Triclinic K4AuI2Cl from first principles

K4AuI2Cl was modelled from Rb4AuI2Cl (P2/m) by rearranging the I and Au atoms into a pattern of space group P-1, then replacing Rb by K.

r2SCAN: meta-GGA DFT (VASP), gave the structure
PBEsol: plane-wave DFT (GPAW), relaxed for itself
PET-MAD-S 1.6: machine-learned potential, relaxed for itself

Computing times, on virtual CPUs of a shared Intel Xeon server
Method | k-points | One run
r2SCAN (VASP) | 4×4×4 | not given
PBEsol (GPAW) | 4×4×4 | 6.2 min on 8 CPUs
HSE06 (VASP) | 2×2×2 | not given
PET-MAD-S 1.6 | n/a | under 1 s on 1 CPU
One run is the wall time to compute the 16-atom cell from scratch, at fixed geometry with those k-points, plus any analysis of its bands, orbitals and charges, which differs between methods.

Spin-orbit coupling is left out of the properties listed below, though the crystal holds I. The formation energy's elemental references include the I2 molecule.

The crystal is triclinic, P-1 (No. 2), with a = 9.610 Å, b = 9.625 Å, c = 9.646 Å, α = 60.2°, β = 60.1°, γ = 60.1°. Its sites are Cl 1b (0, 0, 1/2), 1f (1/2, 0, 1/2); K 2i (0.250, 0.231, 0.261), 2i (0.754, 0.234, 0.266), 2i (0.244, 0.766, 0.256), 2i (0.262, 0.238, 0.747); I 1e (1/2, 1/2, 0), 1g (0, 1/2, 1/2), 1h (1/2, 1/2, 1/2), 1a (0, 0, 0); Au 1c (0, 1/2, 0), 1d (1/2, 0, 0).

Property | Method and value
Band gap (eV) | r2SCAN gives 3.38, PBEsol gives 3.00
Formation energy (eV/atom) | r2SCAN gives −1.505, PBEsol gives −1.312, PET-MAD-S 1.6 gives −1.516
Volume per atom (Å³) | r2SCAN gives 39.56, PBEsol gives 38.23, PET-MAD-S 1.6 gives 39.15
Bulk modulus (GPa) | PET-MAD-S 1.6 gives 13

In r2SCAN the gap is direct; the valence edge is mainly Au s.

At 0 K, PET-MAD-S 1.6 finds no imaginary vibration at the zone centre.